MgZnCd4O6 (P3m1)

This crystal was built from MgZn5O6 (P3m1; itself made from ZnO by substitution) by replacing 80% of the Zn by Cd in an ordered pattern.

The geometry is from PBE (our DFT code, 420 eV cutoff) under symmetry constraints. Single-point runs followed with the hybrid HSE06@PBE (GPAW) and r2SCAN (our DFT code). Values from the machine-learned potential MACE-MPA-0 follow a separate relaxation.

Computing times, on virtual CPUs of a shared Intel Xeon (Granite Rapids) server
Method | k-points | One run
PBE (our DFT code) | 9×9×2 | 1.8 min on 1 CPU
r2SCAN (our DFT code) | 9×9×2 | 75 s on 1 CPU
HSE06@PBE (GPAW) | 5×5×1 | not given
MACE-MPA-0 | n/a | under 1 s on 1 CPU
One run is the wall time to compute the 12-atom cell from scratch, at fixed geometry with those k-points, plus any analysis of its bands, orbitals and charges, which differs between methods.

Band gap (eV): PBE gives 0.15, HSE06@PBE gives 1.41, r2SCAN gives 0.50
Formation energy (eV/atom): PBE gives −1.300, MACE-MPA-0 gives −1.446
Volume per atom (Å³): PBE gives 15.32, MACE-MPA-0 gives 15.39
Bulk modulus (GPa): MACE-MPA-0 gives 96
Harmonic-mean electron mass (m_e): r2SCAN gives 0.130
Harmonic-mean hole mass (m_e): r2SCAN gives 0.42

The PBE gap is so narrow that the bands may be crossed or inverted.

At 0 K, MACE-MPA-0 finds no imaginary vibration in a supercell of 48 atoms. Its PBE energy of mixing from MgZn5O6 and MgCd5O6 in the P3m1 structure is +22 meV/atom.

The crystal is trigonal (P3m1). Its primitive cell in extended XYZ format, in Å:
12
Lattice="1.7536 -3.0373 0 -3.5072 0 0 0 0 -17.2535" pbc="T T T"
O 0 0 -12.227
O 0 -2.025 -15.268
O 0 0 -6.654
O 0 -2.025 -9.15
O 0 0 -0.518
O 0 -2.025 -3.596
Mg 0 0 -8.622
Cd 0 0 -14.441
Cd 0 -2.025 -11.379
Cd 0 0 -2.752
Cd 0 -2.025 -5.809
Zn 0 -2.025 -17.235

Mg has 4 O at 1.97 to 2.09 Å; Zn has 4 O at 1.97 to 2.09 Å; Cd has 4 O at 2.19 to 2.23 Å.